Relaxed structures: RbLiHgF6

In RbLiHgF6, every Hg atom was replaced by Zn or Cd. Each began in the structure of RbLiHgF6, and the atoms and the lattice relaxed within its symmetry.

RbLiHgF6 (P312), relaxed in HSE03 (our DFT code):
{"group": "P312", "cell": {"a": 5.461, "c": 6.178}, "sites": [["F", "6l", 0.0037, 0.38, 0.6859], ["Hg", "1f", "2/3", "1/3", 0.5], ["Li", "1d", "1/3", "2/3", 0.5], ["Rb", "1a", 0, 0, 0]]}

RbLiHgF6 (P312), relaxed in vdW-DF-C09 (SIESTA):
{"group": "P312", "cell": {"a": 5.425, "c": 6.038}, "sites": [["F", "6l", 0.0142, 0.3844, 0.6962], ["Hg", "1f", "2/3", "1/3", 0.5], ["Li", "1d", "1/3", "2/3", 0.5], ["Rb", "1a", 0, 0, 0]]}

RbLiZnF6 (P312), relaxed in HSE03 (our DFT code):
{"group": "P312", "cell": {"a": 5.219, "c": 6.086}, "sites": [["F", "6l", 0.397, 0.0154, 0.6803], ["Li", "1d", "1/3", "2/3", 0.5], ["Rb", "1a", 0, 0, 0], ["Zn", "1f", "2/3", "1/3", 0.5]]}

RbLiZnF6 (P312), relaxed in vdW-DF-C09 (SIESTA):
{"group": "P312", "cell": {"a": 5.176, "c": 5.966}, "sites": [["F", "6l", 0.3926, 0.0075, 0.6899], ["Li", "1d", "1/3", "2/3", 0.5], ["Rb", "1a", 0, 0, 0], ["Zn", "1f", "2/3", "1/3", 0.5]]}

RbLiCdF6 (P312), relaxed in HSE03 (our DFT code):
{"group": "P312", "cell": {"a": 5.415, "c": 6.161}, "sites": [["Cd", "1f", "2/3", "1/3", 0.5], ["F", "6l", 0.0046, 0.3877, 0.6878], ["Li", "1d", "1/3", "2/3", 0.5], ["Rb", "1a", 0, 0, 0]]}

RbLiCdF6 (P312), relaxed in vdW-DF-C09 (SIESTA):
{"group": "P312", "cell": {"a": 5.373, "c": 6.027}, "sites": [["Cd", "1f", "2/3", "1/3", 0.5], ["F", "6l", 0.0153, 0.393, 0.698], ["Li", "1d", "1/3", "2/3", 0.5], ["Rb", "1a", 0, 0, 0]]}

RbLiZnF6 (P312), held on the lattice of RbLiHgF6, relaxed in HSE03 (our DFT code):
{"group": "P312", "cell": {"a": 5.461, "c": 6.179}, "sites": [["F", "6l", 0.4027, 0.0249, 0.6748], ["Li", "1d", "1/3", "2/3", 0.5], ["Rb", "1a", 0, 0, 0], ["Zn", "1f", "2/3", "1/3", 0.5]]}

RbLiZnF6 (P312), held on the lattice of RbLiHgF6, relaxed in vdW-DF-C09 (SIESTA):
{"group": "P312", "cell": {"a": 5.423, "c": 6.041}, "sites": [["F", "6l", 0.396, 0.0156, 0.6833], ["Li", "1d", "1/3", "2/3", 0.5], ["Rb", "1a", 0, 0, 0], ["Zn", "1f", "2/3", "1/3", 0.5]]}
